Gd2ScAlO6 (P4/mmm)

This crystal was derived from La2GaAlO6 (P4/mmm; itself made from LaAlO3 by substitution) by replacing Ga by Sc, then replacing La by Gd.

How was it computed?
We optimised the atoms and lattice with plane-wave PBE in VASP, keeping the symmetry. For comparison we relaxed it with the machine-learned potential MACE-MPA-0.

Computing times, on virtual CPUs of a shared server
Method | k-points | One run
PBE (VASP) | 6×6×3 | 7.4 min on 4 CPUs
MACE-MPA-0 | n/a | under 1 s on 1 CPU
One run is the wall time to compute the 10-atom cell from scratch, at fixed geometry with those k-points, plus any analysis of its bands, orbitals and charges, which differs between methods.

A machine-learned potential finds that this structure, once disturbed, distorts and gains at least 241 meV per atom. PBE: Without U the 4f levels lie too near the Fermi level. The spins were started parallel, and another order may lie lower.

Where are the atoms?
Tetragonal, P4/mmm (No. 123), with a = 3.916 Å, c = 7.698 Å
O 2f (0, 1/2, 0), 2g (0, 0, 0.234), 2e (0, 1/2, 1/2)
Al 1a (0, 0, 0)
Sc 1b (0, 0, 1/2)
Gd 2h (1/2, 1/2, 0.240)

Sc has 6 O at 1.96 to 2.05 Å; Al has 6 O at 1.80 to 1.96 Å.

What is known of its stability?
At 0 K, MACE-MPA-0 finds it unstable, with imaginary vibration at the zone centre (down to 198i cm⁻¹).

What does the calculation predict?
Band gap (eV): PBE gives 1.36
Formation energy (eV/atom): PBE gives −3.137, MACE-MPA-0 gives −3.274
Spin moment per atom (μB): PBE gives 1.40
Volume per atom (Å³): PBE gives 11.80, MACE-MPA-0 gives 11.79

In PBE the valence edge is mainly O p; the conduction edge is mainly Gd f.